Relaxed structures: Li2CdPbO4

In Li2CdPbO4, every Cd atom was replaced by Zn or Hg. Each began in the structure of Li2CdPbO4, and the atoms and the lattice relaxed within its symmetry.

Li2CdPbO4 (I-42m), relaxed in PBEsol (VASP):
{"group": "I-42m", "cell": {"a": 5.154, "c": 7.604}, "sites": [["Cd", "2b", 0, 0, 0.5], ["Li", "4d", 0, 0.5, 0.25], ["O", "8i", 0.2403, 0.2403, 0.8508], ["Pb", "2a", 0, 0, 0]]}

Li2ZnPbO4 (I-42m), relaxed in PBEsol (VASP):
{"group": "I-42m", "cell": {"a": 4.691, "c": 8.891}, "sites": [["Li", "4d", 0, 0.5, 0.25], ["O", "8i", 0.2391, 0.2391, 0.3688], ["Pb", "2a", 0, 0, 0], ["Zn", "2b", 0, 0, 0.5]]}

Li2ZnPbO4 (I-42m), relaxed in r2SCAN (VASP):
{"group": "I-42m", "cell": {"a": 4.707, "c": 8.798}, "sites": [["Li", "4d", 0, 0.5, 0.25], ["O", "8i", 0.2395, 0.2395, 0.3684], ["Pb", "2a", 0, 0, 0], ["Zn", "2b", 0, 0, 0.5]]}

Li2HgPbO4 (I-42m), relaxed in PBEsol (VASP):
{"group": "I-42m", "cell": {"a": 5.144, "c": 7.948}, "sites": [["Hg", "2b", 0, 0, 0.5], ["Li", "4d", 0, 0.5, 0.25], ["O", "8i", 0.2357, 0.2357, 0.8504], ["Pb", "2a", 0, 0, 0]]}

Li2HgPbO4 (I-42m), relaxed in r2SCAN (VASP) (doubtful: it relaxed to a cell whose proportions differ from the given one's by over 8%):
{"group": "I-42m", "cell": {"a": 5.174, "c": 7.861}, "sites": [["Hg", "2b", 0, 0, 0.5], ["Li", "4d", 0, 0.5, 0.25], ["O", "8i", 0.2346, 0.2346, 0.8497], ["Pb", "2a", 0, 0, 0]]}

Li2ZnPbO4 (I-42m), held on the lattice of Li2CdPbO4, relaxed in HSE06 (VASP):
{"group": "I-42m", "cell": {"a": 5.081, "c": 8.063}, "sites": [["Li", "4d", 0, 0.5, 0.25], ["O", "8i", 0.2457, 0.2457, 0.3728], ["Pb", "2a", 0, 0, 0], ["Zn", "2b", 0, 0, 0.5]]}

Li2ZnPbO4 (I-42m), held on the lattice of Li2CdPbO4, relaxed in PBEsol (VASP):
{"group": "I-42m", "cell": {"a": 5.154, "c": 7.604}, "sites": [["Li", "4d", 0, 0.5, 0.25], ["O", "8i", 0.2419, 0.2419, 0.3683], ["Pb", "2a", 0, 0, 0], ["Zn", "2b", 0, 0, 0.5]]}

Li2ZnPbO4 (I-42m), held on the lattice of Li2CdPbO4, relaxed in r2SCAN (VASP) (doubtful: it relaxed to a cell whose proportions differ from the given one's by over 8%):
{"group": "I-42m", "cell": {"a": 5.186, "c": 7.487}, "sites": [["Li", "4d", 0, 0.5, 0.25], ["O", "8i", 0.2425, 0.2425, 0.3682], ["Pb", "2a", 0, 0, 0], ["Zn", "2b", 0, 0, 0.5]]}
